TaMo2Si6 (C2/m)

The starting structure is that of MoSi2 (I4/mmm), with 1/3 of the Mo replaced by Ta in one ordered arrangement.

Structure relaxed by r2SCAN in the program VASP. Relaxed separately: PBEsol (VASP) and the machine-learned potential MACE-MPA-0.

Computing times, on virtual CPUs of a shared Intel Xeon server
Method | k-points | One run
r2SCAN (VASP) | 8×8×7 | not given
r2SCAN (GPAW) | 8×8×7 | 5 min on 8 CPUs
PBEsol (VASP) | 8×8×7 | not given
HSE06 (VASP) | 8×8×8 | not given
MACE-MPA-0 | n/a | under 1 s on 1 CPU
One run is the wall time to compute the 9-atom cell from scratch, at fixed geometry with those k-points, plus any analysis of its bands, orbitals and charges, which differs between methods. HSE06 (VASP) takes its exact exchange from every second k-point along each axis.

The density of states is a broadened average over interpolated bands, and can be 20% or more from the value at the Fermi level itself.

The crystal is monoclinic (C2/m). Its primitive cell in extended XYZ format, in Å:
9
Lattice="6.0452 -2.2825 -0.02 6.0452 2.2825 -0.02 -0.86 0 4.4905" pbc="T T T"
Si 11.228 0 0.958
Si 0.003 0 3.493
Si 2.591 0 3.965
Si 4.3 0 1.974
Si 6.931 0 2.477
Si 8.64 0 0.486
Mo 1.734 0 1.486
Mo 9.496 0 2.964
Ta 6.045 0 -0.02

Property | Method and value
Formation energy (eV/atom) | r2SCAN gives −0.409, PBEsol gives −0.554, MACE-MPA-0 gives −0.462
Volume per atom (Å³) | r2SCAN gives 13.76, PBEsol gives 13.67, MACE-MPA-0 gives 13.83
Bulk modulus (GPa) | MACE-MPA-0 gives 235
Density of states at E_F (states/eV per atom) | r2SCAN gives 0.28, PBEsol gives 0.30

It has no band gap in r2SCAN, and the states at the Fermi level are mainly Mo d and Ta d. It has none in HSE06 either.

At 0 K, MACE-MPA-0 finds no imaginary vibration in a supercell of 72 atoms.